Relaxed structures: Ge2Si3C3

In Ge2Si3C3, a fraction x of the Si atoms was replaced by Sn. Every composition used one cell of 16 atoms with 6 of these sites, and the atoms and the lattice relaxed.

Ge2Si3C3 (Pm), relaxed in r2SCAN (VASP):
{"group": "Pm", "cell": {"a": 4.793, "b": 3.136, "c": 6.927, "beta": 90.61}, "sites": [["C", "1a", 0.7688, 0, 0.7917], ["C", "1b", 0.275, 0.5, 0.0044], ["C", "1b", 0.4658, 0.5, 0.1937], ["Ge", "1a", 0.9162, 0, 0.5221], ["Ge", "1b", 0.3029, 0.5, 0.4797], ["Si", "1a", 0.0414, 0, 0.9921], ["Si", "1a", 0.6883, 0, 0.222], ["Si", "1b", 0.5416, 0.5, 0.7943]]}

Ge2Si3C3 (Pm), relaxed in PBEsol (VASP):
{"group": "Pm", "cell": {"a": 4.797, "b": 3.126, "c": 6.914, "beta": 90.59}, "sites": [["C", "1a", 0.7693, 0, 0.7924], ["C", "1b", 0.2756, 0.5, 0.0057], ["C", "1b", 0.4638, 0.5, 0.1922], ["Ge", "1a", 0.9142, 0, 0.523], ["Ge", "1b", 0.3057, 0.5, 0.4779], ["Si", "1a", 0.0424, 0, 0.9922], ["Si", "1a", 0.6876, 0, 0.2217], ["Si", "1b", 0.5415, 0.5, 0.7949]]}

Ge2SnSi2C3 (P1), relaxed in r2SCAN (VASP):
16
Lattice="-4.8877 3.4063 -0.0321 4.878 3.3906 0.0198 -0.0311 -3.3839 -6.9869" pbc="T T T"
Si -0.216 0.005 -6.966
C -1.246 -1.699 -6.775
C -2.24 1.848 -5.703
C 2.717 1.579 -5.476
Sn -3.442 -0.006 -5.351
Si 1.593 0.025 -5.396
Ge -1.308 1.703 -3.879
Ge 3.485 1.72 -3.538
Ge 0.284 0.007 -3.445
Ge 0.142 3.402 -3.171
C 1 0.153 -1.571
Sn -2.623 1.707 -1.586
Si 2.145 1.702 -1.484
C 1.017 3.244 -1.416
Si 4.624 3.394 -0.14
C -1.371 5.114 -0.065

Ge2SnSi2C3 (P1), relaxed in PBEsol (VASP):
16
Lattice="-4.8965 3.3478 -0.0454 4.8876 3.3334 0.0288 -0.0473 -3.322 -7.0197" pbc="T T T"
Si -0.242 0.029 -6.995
C -1.253 -1.659 -6.783
C -2.262 1.809 -5.774
C 2.73 1.561 -5.505
Sn -3.481 -0.014 -5.399
Si 1.586 0.034 -5.439
Ge -1.356 1.659 -3.928
Ge 3.445 1.707 -3.559
Ge 0.325 0.002 -3.444
Ge 0.157 3.347 -3.173
C 0.999 0.143 -1.568
Sn -2.601 1.68 -1.582
Si 2.146 1.676 -1.47
C 1.011 3.203 -1.412
Si 4.622 3.328 -0.141
C -1.38 5.02 -0.072

Ge4Sn3Si3C6 (Cm), relaxed in PBEsol (VASP):
{"group": "Cm", "cell": {"a": 9.969, "b": 6.832, "c": 8.598, "beta": 124.13}, "sites": [["C", "2a", 0.0107, 0.5, 0.205], ["C", "2a", 0.0259, 0, 0.2303], ["C", "4b", 0.1133, 0.2475, 0.9739], ["C", "4b", 0.119, 0.2306, 0.7981], ["Ge", "2a", 0.2112, 0.5, 0.4565], ["Ge", "2a", 0.217, 0, 0.4963], ["Ge", "4b", 0.406, 0.2483, 0.5415], ["Si", "2a", 0.0138, 0.5, 0.9899], ["Si", "2a", 0.0346, 0, 0.0174], ["Si", "2a", 0.2189, 0, 0.7748], ["Sn", "2a", 0.2291, 0.5, 0.7642], ["Sn", "4b", 0.3811, 0.2503, 0.2193]]}

Ge4Sn5SiC6 (Cm), relaxed in PBEsol (VASP):
{"group": "Cm", "cell": {"a": 10.367, "b": 7.153, "c": 8.869, "beta": 125.25}, "sites": [["C", "2a", 0.0163, 0.5, 0.21], ["C", "2a", 0.0166, 0, 0.242], ["C", "4b", 0.1102, 0.2551, 0.7956], ["C", "4b", 0.1239, 0.2729, 0.9764], ["Ge", "2a", 0.2166, 0.5, 0.459], ["Ge", "2a", 0.2181, 0, 0.483], ["Ge", "4b", 0.398, 0.2465, 0.5393], ["Si", "2a", 0.0326, 0.5, 0.0068], ["Sn", "2a", 0.0282, 0, 0.0078], ["Sn", "2a", 0.2085, 0.5, 0.7435], ["Sn", "2a", 0.2247, 0, 0.7742], ["Sn", "4b", 0.3871, 0.2489, 0.2256]]}

Ge2Sn3C3 (Pm), relaxed in r2SCAN (VASP):
{"group": "Pm", "cell": {"a": 5.326, "b": 3.671, "c": 7.319, "beta": 90.4}, "sites": [["C", "1a", 0.7958, 0, 0.2374], ["C", "1b", 0.2944, 0.5, 0.975], ["C", "1b", 0.4303, 0.5, 0.7901], ["Ge", "1a", 0.9635, 0, 0.4768], ["Ge", "1b", 0.2473, 0.5, 0.5353], ["Sn", "1a", 0.0519, 0, 0.0051], ["Sn", "1a", 0.6651, 0, 0.7508], ["Sn", "1b", 0.5517, 0.5, 0.2295]]}

Ge2Sn3C3 (Pm), relaxed in PBEsol (VASP):
{"group": "Pm", "cell": {"a": 5.318, "b": 3.651, "c": 7.286, "beta": 90.42}, "sites": [["C", "1a", 0.7956, 0, 0.2361], ["C", "1b", 0.2944, 0.5, 0.975], ["C", "1b", 0.4294, 0.5, 0.7919], ["Ge", "1a", 0.9627, 0, 0.476], ["Ge", "1b", 0.2501, 0.5, 0.537], ["Sn", "1a", 0.0524, 0, 0.0044], ["Sn", "1a", 0.6641, 0, 0.7506], ["Sn", "1b", 0.5514, 0.5, 0.2291]]}
